Relaxed structures: NaCrSSe

Films of NaCrSSe with (11-20) faces were cut to different thicknesses. Each has the bulk's composition, and bare surfaces. The in-plane lattice was held at the bulk's, and all atoms relaxed.

The (11-20) surface of NaCrSSe (R3m), 3.7 Å film, spin-polarized, relaxed in PBE (Quantum ESPRESSO):
8
Lattice="7.0072 0.0012 0 -1.935 6.0754 0 0 0 14.8393" pbc="T T F"
Se 0.801 1.997 6.24
S 4.205 4.302 6.472
Na 1.708 5.75 6.501
Cr 5.966 3.143 7.358
Cr 6.934 0.105 7.481
Na 2.675 2.712 8.339
S 5.173 1.264 8.367
Se -0.166 5.035 8.599

The (11-20) surface of NaCrSSe (R3m), 5.5 Å film, spin-polarized, relaxed in PBE (Quantum ESPRESSO):
12
Lattice="7.0072 0.0012 0 -1.935 6.0754 0 0 0 16.6787" pbc="T T F"
Na 1.792 6.01 6.245
Se 0.744 1.531 6.395
S 4.238 4.553 6.538
Cr 5.939 3.063 6.874
S 4.999 1.48 8.339
Na 2.564 2.997 8.339
Se 0.087 4.714 8.339
Cr 4.967 6.071 8.339
Cr 5.939 3.063 9.805
S 4.238 4.553 10.141
Se 0.744 1.531 10.283
Na 1.792 6.01 10.434

The (11-20) surface of NaCrSSe (R3m), 7.4 Å film, spin-polarized, relaxed in PBE (Quantum ESPRESSO):
16
Lattice="7.0072 0.0012 0 -1.935 6.0754 0 0 0 18.518" pbc="T T F"
Se 0.745 1.525 6.356
Na 1.742 6.037 6.384
S 4.246 4.562 6.511
Cr 5.93 3.049 6.891
Na 2.6 3.006 8.087
Cr 4.992 6.072 8.229
S 5.077 1.553 8.392
Se 0.03 4.579 8.387
Se 0.998 1.541 10.131
S 4.11 4.591 10.126
Cr 5.959 3.034 10.289
Na 1.632 6.043 10.431
Cr 6.898 0.011 11.627
S 5.213 1.525 12.007
Na 2.709 3 12.134
Se -0.223 4.563 12.162
